Relaxed structures: Sn2MnSe3S3

Biaxial strain was applied to Sn2MnSe3S3 in the (001) plane. Positive strain is tensile. Indices refer to the conventional cell of the ordered crystal (Cm). The atoms and the rest of the lattice relaxed, so that the only stress is the imposed one.

Sn2MnSe3S3 (Cm), spin-polarized, relaxed in r2SCAN+rVV10:
{"group": "Cm", "cell": {"a": 13.601, "b": 3.666, "c": 8.762, "beta": 105.92}, "sites": [["Mn", "2a", 0.0024, 0, 0.0025], ["S", "2a", 0.1212, 0.5, 0.0275], ["S", "2a", 0.1994, 0.5, 0.6354], ["S", "2a", 0.3019, 0, 0.358], ["Se", "2a", 0.0195, 0, 0.2962], ["Se", "2a", 0.3712, 0, 0.9794], ["Se", "2a", 0.483, 0.5, 0.7069], ["Sn", "2a", 0.1656, 0.5, 0.3305], ["Sn", "2a", 0.3357, 0, 0.6635]]}

Sn2MnSe3S3 (Cm), spin-polarized, relaxed in rVV10:
{"group": "Cm", "cell": {"a": 13.326, "b": 3.734, "c": 8.793, "beta": 103.23}, "sites": [["Mn", "2a", 0.0031, 0, 0.0022], ["S", "2a", 0.1218, 0.5, 0.0232], ["S", "2a", 0.1947, 0.5, 0.6379], ["S", "2a", 0.3067, 0, 0.3553], ["Se", "2a", 0.0145, 0, 0.2944], ["Se", "2a", 0.369, 0, 0.9838], ["Se", "2a", 0.4885, 0.5, 0.7083], ["Sn", "2a", 0.1662, 0.5, 0.33], ["Sn", "2a", 0.3354, 0, 0.6649]]}

Sn2MnSe3S3 (Cm), +0.5% biaxial strain in the (001) plane, spin-polarized, relaxed in r2SCAN+rVV10:
{"group": "Cm", "cell": {"a": 13.679, "b": 3.684, "c": 8.735, "beta": 106.0}, "sites": [["Mn", "2a", 0.0025, 0, 0.0025], ["S", "2a", 0.1202, 0.5, 0.027], ["S", "2a", 0.2006, 0.5, 0.6366], ["S", "2a", 0.3006, 0, 0.3568], ["Se", "2a", 0.0203, 0, 0.2973], ["Se", "2a", 0.3724, 0, 0.9801], ["Se", "2a", 0.4822, 0.5, 0.7057], ["Sn", "2a", 0.1653, 0.5, 0.3309], ["Sn", "2a", 0.336, 0, 0.6632]]}

Sn2MnSe3S3 (Cm), +1% biaxial strain in the (001) plane, spin-polarized, relaxed in r2SCAN+rVV10:
{"group": "Cm", "cell": {"a": 13.747, "b": 3.702, "c": 8.714, "beta": 106.11}, "sites": [["Mn", "2a", 0.0025, 0, 0.0025], ["S", "2a", 0.1192, 0.5, 0.0265], ["S", "2a", 0.2016, 0.5, 0.6375], ["S", "2a", 0.2995, 0, 0.356], ["Se", "2a", 0.021, 0, 0.2982], ["Se", "2a", 0.3734, 0, 0.9806], ["Se", "2a", 0.4816, 0.5, 0.7048], ["Sn", "2a", 0.165, 0.5, 0.3313], ["Sn", "2a", 0.3361, 0, 0.6628]]}

Sn2MnSe3S3 (Cm), +1.5% biaxial strain in the (001) plane, spin-polarized, relaxed in r2SCAN+rVV10:
{"group": "Cm", "cell": {"a": 13.815, "b": 3.72, "c": 8.692, "beta": 106.21}, "sites": [["Mn", "2a", 0.0025, 0, 0.0025], ["S", "2a", 0.1184, 0.5, 0.0261], ["S", "2a", 0.2027, 0.5, 0.6384], ["S", "2a", 0.2983, 0, 0.355], ["Se", "2a", 0.0217, 0, 0.2991], ["Se", "2a", 0.3744, 0, 0.9812], ["Se", "2a", 0.4807, 0.5, 0.7038], ["Sn", "2a", 0.1648, 0.5, 0.3315], ["Sn", "2a", 0.3364, 0, 0.6624]]}

Sn2MnSe3S3 (Cm), +1.5% biaxial strain in the (001) plane, spin-polarized, relaxed in rVV10:
{"group": "Cm", "cell": {"a": 13.529, "b": 3.79, "c": 8.717, "beta": 103.57}, "sites": [["Mn", "2a", 0.0032, 0, 0.0022], ["S", "2a", 0.1192, 0.5, 0.0221], ["S", "2a", 0.1981, 0.5, 0.6408], ["S", "2a", 0.3031, 0, 0.3525], ["Se", "2a", 0.0162, 0, 0.2973], ["Se", "2a", 0.3721, 0, 0.985], ["Se", "2a", 0.4867, 0.5, 0.7054], ["Sn", "2a", 0.1651, 0.5, 0.3313], ["Sn", "2a", 0.3363, 0, 0.6635]]}

Sn2MnSe3S3 (Cm), +1.5% biaxial strain in the (001) plane, other dimensions held, spin-polarized, relaxed in r2SCAN+rVV10:
{"group": "Cm", "cell": {"a": 13.816, "b": 3.72, "c": 8.773, "beta": 106.16}, "sites": [["Mn", "2a", 0.0025, 0, 0.0026], ["S", "2a", 0.1187, 0.5, 0.0276], ["S", "2a", 0.2022, 0.5, 0.6363], ["S", "2a", 0.2989, 0, 0.3569], ["Se", "2a", 0.0216, 0, 0.2972], ["Se", "2a", 0.374, 0, 0.9796], ["Se", "2a", 0.4807, 0.5, 0.7058], ["Sn", "2a", 0.1651, 0.5, 0.3312], ["Sn", "2a", 0.3361, 0, 0.6627]]}

Sn2MnSe3S3 (Cm), +1.5% biaxial strain in the (001) plane, other dimensions held, spin-polarized, relaxed in rVV10:
{"group": "Cm", "cell": {"a": 13.529, "b": 3.79, "c": 8.802, "beta": 103.45}, "sites": [["Mn", "2a", 0.0033, 0, 0.0022], ["S", "2a", 0.1194, 0.5, 0.0233], ["S", "2a", 0.1975, 0.5, 0.6388], ["S", "2a", 0.3038, 0, 0.3544], ["Se", "2a", 0.0162, 0, 0.2951], ["Se", "2a", 0.3719, 0, 0.9839], ["Se", "2a", 0.4866, 0.5, 0.7074], ["Sn", "2a", 0.1655, 0.5, 0.3309], ["Sn", "2a", 0.3359, 0, 0.664]]}
